Relaxed structures: Cs2LiYCl6

In Cs2LiYCl6 at 1.5 GPa, every Y atom was replaced by In, La or Lu. Each began in the structure of Cs2LiYCl6, and the atoms and the lattice relaxed at 1.5 GPa within its symmetry.

Cs2LiInCl6 (Fm-3m), at 1.5 GPa, relaxed in PBE:
{"group": "Fm-3m", "cell": {"a": 10.269}, "sites": [["Cl", "24e", 0, 0, 0.2476], ["Cs", "8c", 0.25, 0.25, 0.25], ["In", "4a", 0, 0, 0], ["Li", "4b", 0, 0, 0.5]]}

Cs2LiLaCl6 (Fm-3m), at 1.5 GPa, relaxed in PBE:
{"group": "Fm-3m", "cell": {"a": 10.605}, "sites": [["Cl", "24e", 0, 0, 0.2597], ["Cs", "8c", 0.25, 0.25, 0.25], ["La", "4a", 0, 0, 0], ["Li", "4b", 0, 0, 0.5]]}

Cs2LiLuCl6 (Fm-3m), at 1.5 GPa, relaxed in PBE:
{"group": "Fm-3m", "cell": {"a": 10.327}, "sites": [["Cl", "24e", 0, 0, 0.25], ["Cs", "8c", 0.25, 0.25, 0.25], ["Li", "4b", 0, 0, 0.5], ["Lu", "4a", 0, 0, 0]]}
